Relaxed structures: Rb2PbTe2

Biaxial strain was applied to Rb2PbTe2 in the (001) plane. Positive strain is tensile. Indices refer to the conventional cell of the ordered crystal (Ibam). The atoms and the rest of the lattice relaxed, so that the only stress is the imposed one.

Rb2PbTe2 (Ibam), relaxed in PBEsol (VASP):
{"group": "Ibam", "cell": {"a": 8.273, "b": 14.597, "c": 7.529}, "sites": [["Pb", "4a", 0, 0, 0.25], ["Rb", "8j", 0.1625, 0.3589, 0.5], ["Te", "8j", 0.2244, 0.1139, 0.5]]}

Rb2PbTe2 (Ibam), -0.75% biaxial strain in the (001) plane, relaxed in HSE06 (VASP):
{"group": "Ibam", "cell": {"a": 8.417, "b": 14.597, "c": 7.709}, "sites": [["Pb", "4a", 0, 0, 0.25], ["Rb", "8j", 0.157, 0.3583, 0.5], ["Te", "8j", 0.2223, 0.112, 0.5]]}

Rb2PbTe2 (Ibam), -0.75% biaxial strain in the (001) plane, relaxed in PBEsol (VASP):
{"group": "Ibam", "cell": {"a": 8.211, "b": 14.488, "c": 7.572}, "sites": [["Pb", "4a", 0, 0, 0.25], ["Rb", "8j", 0.1634, 0.3592, 0.5], ["Te", "8j", 0.2247, 0.1143, 0.5]]}

Rb2PbTe2 (Ibam), -0.75% biaxial strain in the (001) plane, relaxed in r2SCAN (VASP):
{"group": "Ibam", "cell": {"a": 8.196, "b": 14.8, "c": 7.712}, "sites": [["Pb", "4a", 0, 0, 0.25], ["Rb", "8j", 0.1682, 0.3585, 0.5], ["Te", "8j", 0.2225, 0.1144, 0.5]]}

Rb2PbTe2 (Ibam), +0.75% biaxial strain in the (001) plane, relaxed in HSE06 (VASP):
{"group": "Ibam", "cell": {"a": 8.545, "b": 14.817, "c": 7.619}, "sites": [["Pb", "4a", 0, 0, 0.25], ["Rb", "8j", 0.1559, 0.3578, 0.5], ["Te", "8j", 0.2218, 0.1114, 0.5]]}

Rb2PbTe2 (Ibam), +0.75% biaxial strain in the (001) plane, relaxed in PBEsol (VASP):
{"group": "Ibam", "cell": {"a": 8.335, "b": 14.707, "c": 7.487}, "sites": [["Pb", "4a", 0, 0, 0.25], ["Rb", "8j", 0.1617, 0.3586, 0.5], ["Te", "8j", 0.2241, 0.1135, 0.5]]}

Rb2PbTe2 (Ibam), +0.75% biaxial strain in the (001) plane, relaxed in r2SCAN (VASP):
{"group": "Ibam", "cell": {"a": 8.32, "b": 15.024, "c": 7.626}, "sites": [["Pb", "4a", 0, 0, 0.25], ["Rb", "8j", 0.1663, 0.3579, 0.5], ["Te", "8j", 0.222, 0.1137, 0.5]]}

Rb2PbTe2 (Ibam), +1.5% biaxial strain in the (001) plane, relaxed in HSE06 (VASP):
{"group": "Ibam", "cell": {"a": 8.608, "b": 14.928, "c": 7.578}, "sites": [["Pb", "4a", 0, 0, 0.25], ["Rb", "8j", 0.1553, 0.3576, 0.5], ["Te", "8j", 0.2214, 0.1111, 0.5]]}

Rb2PbTe2 (Ibam), +1.5% biaxial strain in the (001) plane, relaxed in PBEsol (VASP):
{"group": "Ibam", "cell": {"a": 8.397, "b": 14.816, "c": 7.445}, "sites": [["Pb", "4a", 0, 0, 0.25], ["Rb", "8j", 0.1609, 0.3583, 0.5], ["Te", "8j", 0.2238, 0.1132, 0.5]]}

Rb2PbTe2 (Ibam), +1.5% biaxial strain in the (001) plane, relaxed in r2SCAN (VASP):
{"group": "Ibam", "cell": {"a": 8.382, "b": 15.135, "c": 7.586}, "sites": [["Pb", "4a", 0, 0, 0.25], ["Rb", "8j", 0.1654, 0.3577, 0.5], ["Te", "8j", 0.2216, 0.1134, 0.5]]}

Rb2PbTe2 (Ibam), +1.5% biaxial strain in the (001) plane, other dimensions held, relaxed in HSE06 (VASP):
{"group": "Ibam", "cell": {"a": 8.608, "b": 14.928, "c": 7.664}, "sites": [["Pb", "4a", 0, 0, 0.25], ["Rb", "8j", 0.1555, 0.3577, 0.5], ["Te", "8j", 0.2204, 0.1105, 0.5]]}

Rb2PbTe2 (Ibam), +1.5% biaxial strain in the (001) plane, other dimensions held, relaxed in PBEsol (VASP):
{"group": "Ibam", "cell": {"a": 8.397, "b": 14.816, "c": 7.529}, "sites": [["Pb", "4a", 0, 0, 0.25], ["Rb", "8j", 0.1612, 0.3583, 0.5], ["Te", "8j", 0.2229, 0.1126, 0.5]]}

Rb2PbTe2 (Ibam), +1.5% biaxial strain in the (001) plane, other dimensions held, relaxed in r2SCAN (VASP):
{"group": "Ibam", "cell": {"a": 8.382, "b": 15.135, "c": 7.668}, "sites": [["Pb", "4a", 0, 0, 0.25], ["Rb", "8j", 0.1661, 0.3576, 0.5], ["Te", "8j", 0.2208, 0.1128, 0.5]]}
